Computed properties of Zn2HgGe3As6 (C2)

Zn2HgGe3As6 was built from ZnGeAs2 (P-4m2) by replacing 33.3% of the Zn by Cd in an ordered pattern, then replacing Cd by Hg.

r2SCAN: meta-GGA DFT, gave the structure
HSE06: hybrid DFT, relaxed for itself
PBEsol: plane-wave DFT, relaxed for itself
SevenNet-0: machine-learned potential, relaxed for itself

Computing times, on virtual CPUs of a shared AMD EPYC server
Method | k-points | One run
r2SCAN | 6×6×4 | 3 min on 1 CPU
PBEsol | 6×6×4 | 1.8 min on 1 CPU
r2SCAN+SOC | 6×6×4 | 1.8 min on 4 CPUs
HSE06 | 6×6×4 | 1.7 min on 8 CPUs
HSEsol | 6×6×4 | 1.7 min on 8 CPUs
SevenNet-0 | n/a | under 1 s on 1 CPU
One run is the wall time to compute the 12-atom cell from scratch, at fixed geometry with those k-points, plus any analysis of its bands, orbitals and charges, which differs between methods.

HSE06 tends to make a metal's bands too wide and its moments too large, so a GGA is often nearer to measurement. The density of states is a broadened average over interpolated bands, and can be 20% or more from the value at the Fermi level itself.

Property | Method and value
Formation energy (eV/atom) | r2SCAN gives −0.112, HSE06 gives −0.125, PBEsol gives −0.035, SevenNet-0 gives −0.102
Volume per atom (Å³) | r2SCAN gives 23.48, HSE06 gives 23.63, PBEsol gives 23.30, SevenNet-0 gives 24.58
Bulk modulus (GPa) | PBEsol gives 65, SevenNet-0 gives 55
Density of states within 0.4 eV of E_F (states/eV per atom) | r2SCAN gives 0.10, HSE06 gives 0.05, PBEsol gives 0.14
Shear modulus (GPa) | PBEsol gives 30, SevenNet-0 gives 14
Debye temperature from elasticity (K) | PBEsol gives 263, SevenNet-0 gives 182
Highest phonon at Γ (cm⁻¹) | r2SCAN gives 277, PBEsol gives 268, SevenNet-0 gives 239

It has no band gap in r2SCAN. It has none in HSE06 or HSEsol either.

At 0 K, r2SCAN finds no imaginary vibration at the zone centre.

The crystal is monoclinic, C2 (No. 5), with a = 12.932 Å, b = 5.688 Å, c = 8.131 Å, β = 109.5°. Its sites are Hg 2a (0, 0.997, 0); Zn 4c (0.3316, 0.001, 0.660); Ge 2b (0, 0.003, 1/2), 4c (0.1674, 0.499, 0.830); As 4c (0.0028, 0.263, 0.259), 4c (0.3316, 0.254, 0.419), 4c (0.1727, 0.733, 0.090).